Relaxed structures: YGaAlN3

A uniaxial stress strained YGaAlN3 along [100]. Positive strain is tensile. Indices refer to the conventional cell of the ordered crystal (Cm). The atoms and the rest of the lattice relaxed, so that the only stress is the imposed one.

YGaAlN3 (Cm), relaxed in PBE (VASP):
{"group": "Cm", "cell": {"a": 5.856, "b": 10.254, "c": 5.228, "beta": 90.09}, "sites": [["Al", "4b", 0.3331, 0.3264, 0.989], ["Ga", "4b", 0.1642, 0.175, 0.491], ["N", "2a", 0.2089, 0.5, 0.9249], ["N", "2a", 0.3059, 0, 0.4241], ["N", "4b", 0.1372, 0.1926, 0.8656], ["N", "4b", 0.3561, 0.3117, 0.3493], ["Y", "2a", 0.1921, 0.5, 0.4699], ["Y", "2a", 0.3121, 0, 0.9674]]}

YGaAlN3 (Cm), -1.5% uniaxial strain along [100], relaxed in PBE (VASP):
{"group": "Cm", "cell": {"a": 5.768, "b": 10.322, "c": 5.249, "beta": 90.11}, "sites": [["Al", "4b", 0.332, 0.3263, 0.9894], ["Ga", "4b", 0.1654, 0.1752, 0.4915], ["N", "2a", 0.2102, 0.5, 0.9254], ["N", "2a", 0.3048, 0, 0.4238], ["N", "4b", 0.1385, 0.1924, 0.8641], ["N", "4b", 0.3544, 0.3118, 0.3479], ["Y", "2a", 0.195, 0.5, 0.4716], ["Y", "2a", 0.3096, 0, 0.9693]]}

YGaAlN3 (Cm), +1.5% uniaxial strain along [100], relaxed in PBE (VASP):
{"group": "Cm", "cell": {"a": 5.944, "b": 10.192, "c": 5.207, "beta": 90.08}, "sites": [["Al", "4b", 0.1659, 0.1734, 0.0115], ["Ga", "4b", 0.337, 0.3251, 0.5096], ["N", "2a", 0.1931, 0.5, 0.5756], ["N", "2a", 0.2922, 0, 0.0755], ["N", "4b", 0.1425, 0.1884, 0.6492], ["N", "4b", 0.3639, 0.3072, 0.1329], ["Y", "2a", 0.1857, 0.5, 0.0345], ["Y", "2a", 0.3105, 0, 0.5319]]}

YGaAlN3 (Cm), +3% uniaxial strain along [100], relaxed in PBE (VASP):
{"group": "Cm", "cell": {"a": 6.032, "b": 10.134, "c": 5.184, "beta": 90.07}, "sites": [["Al", "4b", 0.1649, 0.1732, 0.012], ["Ga", "4b", 0.338, 0.3253, 0.5102], ["N", "2a", 0.1923, 0.5, 0.5753], ["N", "2a", 0.2932, 0, 0.0758], ["N", "4b", 0.1412, 0.1884, 0.6478], ["N", "4b", 0.3649, 0.3072, 0.1314], ["Y", "2a", 0.1838, 0.5, 0.0363], ["Y", "2a", 0.3128, 0, 0.5337]]}

YGaAlN3 (Cm), +3% uniaxial strain along [100], other dimensions held, relaxed in PBE (VASP):
{"group": "Cm", "cell": {"a": 6.032, "b": 10.254, "c": 5.228, "beta": 90.09}, "sites": [["Al", "4b", 0.165, 0.1733, 0.0115], ["Ga", "4b", 0.3377, 0.3251, 0.5098], ["N", "2a", 0.1928, 0.5, 0.5762], ["N", "2a", 0.2925, 0, 0.0763], ["N", "4b", 0.1425, 0.188, 0.6482], ["N", "4b", 0.3637, 0.3075, 0.1318], ["Y", "2a", 0.1848, 0.5, 0.0356], ["Y", "2a", 0.3119, 0, 0.5331]]}
